Crystal record: InB7N8 (Cm)

This crystal was built from AlB7N8 (Cm; itself made from BN by substitution) by replacing Al by In.

Method
VASP relaxed the cell in PBE+D3(BJ), with PBE PAW potentials (B, N, In_d), a 520 eV cutoff, Gaussian smearing of 0.02 eV. A copy was also relaxed with the machine-learned potential PET-OMAD-S+D3(BJ).

Computing times, on virtual CPUs of a shared server
Method | k-points | One run
PBE+D3(BJ) (VASP) | 9×9×3 | 2.6 min on 8 CPUs
r2SCAN+rVV10 (VASP) | 9×9×3 | 10 min on 8 CPUs
PET-OMAD-S+D3(BJ) | n/a | under 1 s on 1 CPU
One run is the wall time to compute the 16-atom cell from scratch, at fixed geometry with those k-points, plus any analysis of its bands, orbitals and charges, which differs between methods.

An atom moved by 1.1 Å as the cell relaxed, so its bonds may not be those that it was built with. The cell's proportions changed by 24% as it relaxed. A machine-learned potential finds that this structure, once disturbed, distorts and gains at least 80 meV per atom.

Structure
Monoclinic, Cm (No. 8), with a = 16.896 Å, b = 2.539 Å, c = 8.718 Å, β = 104.4°
B 2a (0.6328, 0, 0.718), 2a (0.8848, 0, 0.019), 2a (0.3813, 0, 0.269), 2a (0.5772, 0, 0.225), 2a (0.8825, 0, 0.520), 2a (0.0745, 0, 0.469), 2a (0.3874, 0, 0.772)
N 2a (0.3814, 0, 0.102), 2a (0.1046, 0, 0.640), 2a (0.8798, 0, 0.351), 2a (0.6967, 0, 0.862), 2a (0.3840, 0, 0.603), 2a (0.0869, 0, 0.151), 2a (0.8889, 0, 0.855), 2a (0.5650, 0, 0.385)
In 2a (0.1923, 0, 0.058)

Properties
Property | PBE+D3(BJ) | PET-OMAD-S+D3(BJ)
Formation energy (eV/atom) | −0.866 | −0.939
Volume per atom (Å³) | 11.32 | 11.33

It has no band gap in PBE+D3(BJ). The tight-binding model GFN1-xTB has no result, as it relaxes the crystal to another structure.

Stability
At 0 K, PET-OMAD-S+D3(BJ) finds almost no stiffness against one strain.